Magnetic moments of Li5V2Fe5O12 (C2)

The starting structure is Materials Project mp-770493.

Method
VASP relaxed the atoms and the lattice in PBE+U, with PBE PAW potentials (Li_sv, O, V_pv, Fe_pv), a 520 eV cutoff, Gaussian smearing of 0.05 eV, U = 3.25 eV on V d, U = 5.3 eV on Fe d and 5×5×2 k-points along the computed cell's own vectors. r2SCAN was run once at that geometry, with no U, from the same starting spins. The spins are collinear and spin–orbit coupling is left out, so no moment has an orbital part. An atom's moment is the part within a sphere round it, so the atoms' moments needn't add up to the cell's. In a test, such moments on V to Ni lay typically 0.2 to 0.4 μB from measured ordered moments. In a test, a search of spin orders like the one below ended with antiparallel spins for three in four known antiferromagnets, and with parallel ones for seven in eight ferromagnets.

Computing times, on virtual CPUs of a shared server
Method | k-points | Work | Runs | Total CPU time
PBE+U (VASP) | 5×5×2 | 1 cell of 24 atoms, relaxed | 9 | 11 h
r2SCAN (VASP) | 5×5×2 | 1 cell of 24 atoms, fixed geometry | 1 | 2.3 h
A total includes any relaxation, mostly from another method's geometry, and further runs for band edges, spin states, other properties or references, whose cells and meshes can differ.

The PBE+U formation energy is against the pure elements, each relaxed by the same method but with no U on V or Fe. It includes the fitted corrections of Wang et al. (2021) that the Materials Project uses: −0.687 eV for each O, −1.700 eV for each V and −2.256 eV for each Fe. In a test on known compounds, such values lay typically 0.05 eV per atom from measured enthalpies, and over 0.18 in one case of ten. It doesn't show whether the crystal is stable against other compounds.

Structure
The crystal is monoclinic (C2). Its 24-atom cell in JSON:
{"lattice_angstrom": [[2.5771, -4.5385, 0.0039], [2.5771, 4.5385, 0.0039], [-1.7884, 0.0, 9.8113]], "species": ["Li", "Li", "Li", "Li", "Li", "O", "O", "O", "O", "O", "O", "O", "O", "O", "O", "O", "O", "V", "V", "Fe", "Fe", "Fe", "Fe", "Fe"], "fractional": [[0.1695, 0.3299, 0.2537], [0.3134, 0.1438, 0.7492], [0.6701, 0.8305, 0.7463], [0.8562, 0.6866, 0.2507], [0.9177, 0.0823, 0.5], [0.9499, 0.7762, 0.6153], [0.2238, 0.0501, 0.3847], [0.1155, 0.6207, 0.1154], [0.3793, 0.8845, 0.8846], [0.2909, 0.4849, 0.6166], [0.5151, 0.7091, 0.3834], [0.4655, 0.2708, 0.1195], [0.7292, 0.5345, 0.8805], [0.5781, 0.1106, 0.6111], [0.8894, 0.4219, 0.3889], [0.8156, 0.9691, 0.1222], [0.0309, 0.1844, 0.8778], [0.2416, 0.7584, 0.5], [0.7587, 0.2413, 0.0], [0.0857, 0.9143, 0.0], [0.9953, 0.4852, 0.7457], [0.5148, 0.0047, 0.2543], [0.4237, 0.5763, 0.0], [0.5701, 0.4299, 0.5]]}

Spin moments in μB, in the same order of atoms:
PBE+U: 0.00 0.00 0.00 0.00 0.00 0.09 0.09 0.10 0.10 0.06 0.06 0.09 0.09 0.04 0.04 0.10 0.10 0.99 1.85 4.26 −3.69 −3.69 3.73 4.26
r2SCAN: 0.00 0.00 0.00 0.00 0.00 0.08 0.08 0.10 0.10 0.05 0.05 0.10 0.10 0.02 0.02 0.12 0.12 1.28 1.89 3.98 −3.69 −3.69 3.75 4.08

Results
Net spin moment of the 24-atom cell: PBE+U gives 9.00 μB, r2SCAN gives 8.94 μB
Formation energy: PBE+U gives −2.050 eV/atom
Volume: PBE+U gives 9.57 Å³ per atom

In PBE+U the state given has antiparallel spins that don't cancel, and a gap at the computed k-points. Its spins started with sizes of 3 μB on V and 5 μB on Fe. The crystal was first relaxed from a start with parallel spins, and two other patterns of signs were then tried at that geometry. The lower lay 27 meV per atom of Fe or V below the first state, so it was relaxed in its turn and is the one given. The first had parallel spins, with a net moment of 25.00 μB for this cell. An order that wasn't tried may lie lower. The relaxation kept the symmetry of the atoms and their starting spins. Any distortions of under 0.02 Å were then averaged out.